Cd3CoMn8O16 (C222)

The starting structure is that of CoZn3Fe8O16 (P-4m2), with Fe replaced by Mn, and Zn replaced by Cd.

Method
VASP relaxed the atoms and the lattice in PBE+U, with PBE PAW potentials (O, Mn_pv, Co, Cd), a 520 eV cutoff, Gaussian smearing of 0.05 eV, U = 3.9 eV on Mn d, U = 3.32 eV on Co d and 4×4×2 k-points along the computed cell's own vectors. r2SCAN was run once at that geometry, with no U, from the same starting spins. The spins are collinear and spin–orbit coupling is left out, so no moment has an orbital part. An atom's moment is the part within a sphere round it, so the atoms' moments needn't add up to the cell's. In a test, such moments on V to Ni lay typically 0.2 to 0.4 μB from measured ordered moments. In a test, a search of spin orders like the one below ended with antiparallel spins for three in four known antiferromagnets, and with parallel ones for seven in eight ferromagnets.

Computing times, on virtual CPUs of a shared Intel Xeon server
Method | k-points | Work | Runs | Total CPU time
PBE+U (VASP) | 4×4×2 | 1 cell of 28 atoms, relaxed | 14 | 22 h
r2SCAN (VASP) | 4×4×2 | 1 cell of 28 atoms, fixed geometry | 1 | 8.4 h
A total includes any relaxation, mostly from another method's geometry, and further runs for band edges, spin states, other properties or references, whose cells and meshes can differ.

The PBE+U formation energy is against the pure elements, each relaxed by the same method but with no U on Mn or Co. It includes the fitted corrections of Wang et al. (2021) that the Materials Project uses: −0.687 eV for each O, −1.668 eV for each Mn and −1.638 eV for each Co. In a test on known compounds, such values lay typically 0.05 eV per atom from measured enthalpies, and over 0.18 in one case of ten. It doesn't show whether the crystal is stable against other compounds.

Structure
The crystal is orthorhombic (C222). Its 28-atom cell in fractional coordinates:
a, b, c = 5.901, 5.901, 9.838 Å; α, β, γ = 90°, 90°, 90.64°
O 0.4985 0.2832 0.6095
O 0.9987 0.7854 0.1094
O 0.2832 0.4985 0.3905
O 0.7854 0.9987 0.8906
O 0.7168 0.5015 0.3905
O 0.2146 0.0013 0.8906
O 0.5015 0.7168 0.6095
O 0.0013 0.2146 0.1094
O 0.5011 0.2272 0.125
O 0.0016 0.7159 0.6447
O 0.7159 0.0016 0.3553
O 0.2272 0.5011 0.875
O 0.2841 0.9984 0.3553
O 0.7728 0.4989 0.875
O 0.4989 0.7728 0.125
O 0.9984 0.2841 0.6447
Mn 0.5 0.7493 0.3728
Mn 0.9999 0.2532 0.8812
Mn 0.2532 0.9999 0.1188
Mn 0.7493 0.5 0.6272
Mn 0.7468 0.0001 0.1188
Mn 0.2507 0.5 0.6272
Mn 0.5 0.2507 0.3728
Mn 0.0001 0.7468 0.8812
Co 0.5 0.5 0
Cd 0 0 0.5
Cd 0.5 0 0.7523
Cd 0 0.5 0.2477

Spin moments in μB, in the same order of atoms:
PBE+U: −0.03 −0.03 −0.03 −0.03 0.03 0.04 0.03 0.04 0.00 −0.03 −0.03 0.00 0.03 0.06 0.06 0.03 3.87 3.88 3.88 3.87 −3.85 −3.86 −3.86 −3.85 2.70 0.00 0.00 0.00
r2SCAN: −0.04 −0.04 −0.04 −0.04 0.04 0.05 0.04 0.05 0.01 −0.03 −0.03 0.01 0.04 0.09 0.09 0.04 3.73 3.74 3.74 3.73 −3.72 −3.73 −3.73 −3.72 2.64 0.00 0.00 0.00

Results
Property | Method and value
Net spin moment of the 28-atom cell | PBE+U gives 3.00 μB, r2SCAN gives 3.00 μB
Formation energy | PBE+U gives −1.859 eV/atom
Volume | PBE+U gives 12.24 Å³ per atom

In PBE+U the state given has antiparallel spins that don't cancel, and a gap at the computed k-points. Its spins started with sizes of 5 μB on Mn and 4 μB on Co. The crystal was first relaxed from a start with parallel spins, and two other patterns of signs were then tried at that geometry. The lower lay 165 meV per atom of Co or Mn below the first state, so it was relaxed in its turn and is the one given. The first had parallel spins, with a net moment of 35.38 μB for this cell. An order that wasn't tried may lie lower. The relaxation kept the symmetry of the atoms and their starting spins. Any distortions of under 0.02 Å were then averaged out. The crystal started in the space group P-4m2 and ended in C222. That change may belong to this one state at 0 K, and need not be seen in a sample.